Relaxed structures: LaP

In LaP, a fraction x of the La atoms was replaced by Y. Every composition used one cell of 8 atoms with 4 of these sites, and the atoms and the lattice relaxed.

LaP (Fm-3m), relaxed in r2SCAN (VASP):
{"group": "Fm-3m", "cell": {"a": 6.066}, "sites": [["La", "4a", 0, 0, 0], ["P", "4b", 0, 0, 0.5]]}

LaP (Fm-3m), relaxed in BEEF-vdW (VASP):
{"group": "Fm-3m", "cell": {"a": 6.066}, "sites": [["La", "4a", 0, 0, 0], ["P", "4b", 0, 0, 0.5]]}

La3YP4 (Pm-3m), relaxed in PBEsol (VASP):
{"group": "Pm-3m", "cell": {"a": 5.892}, "sites": [["La", "3c", 0, 0.5, 0.5], ["P", "1b", 0.5, 0.5, 0.5], ["P", "3d", 0, 0, 0.5], ["Y", "1a", 0, 0, 0]]}

LaYP2 (P4/mmm), relaxed in BEEF-vdW (VASP):
{"group": "P4/mmm", "cell": {"a": 4.163, "c": 5.874}, "sites": [["La", "1d", 0.5, 0.5, 0.5], ["P", "1b", 0, 0, 0.5], ["P", "1c", 0.5, 0.5, 0], ["Y", "1a", 0, 0, 0]]}

LaYP2 (P4/mmm), relaxed in LDA (Quantum ESPRESSO):
{"group": "P4/mmm", "cell": {"a": 4.076, "c": 5.751}, "sites": [["La", "1d", 0.5, 0.5, 0.5], ["P", "1b", 0, 0, 0.5], ["P", "1c", 0.5, 0.5, 0], ["Y", "1a", 0, 0, 0]]}

LaY3P4 (Pm-3m), relaxed in PBEsol (VASP):
{"group": "Pm-3m", "cell": {"a": 5.705}, "sites": [["La", "1b", 0.5, 0.5, 0.5], ["P", "1a", 0, 0, 0], ["P", "3c", 0, 0.5, 0.5], ["Y", "3d", 0, 0, 0.5]]}

YP (Fm-3m), relaxed in BEEF-vdW (VASP):
{"group": "Fm-3m", "cell": {"a": 5.672}, "sites": [["P", "4b", 0, 0, 0.5], ["Y", "4a", 0, 0, 0]]}
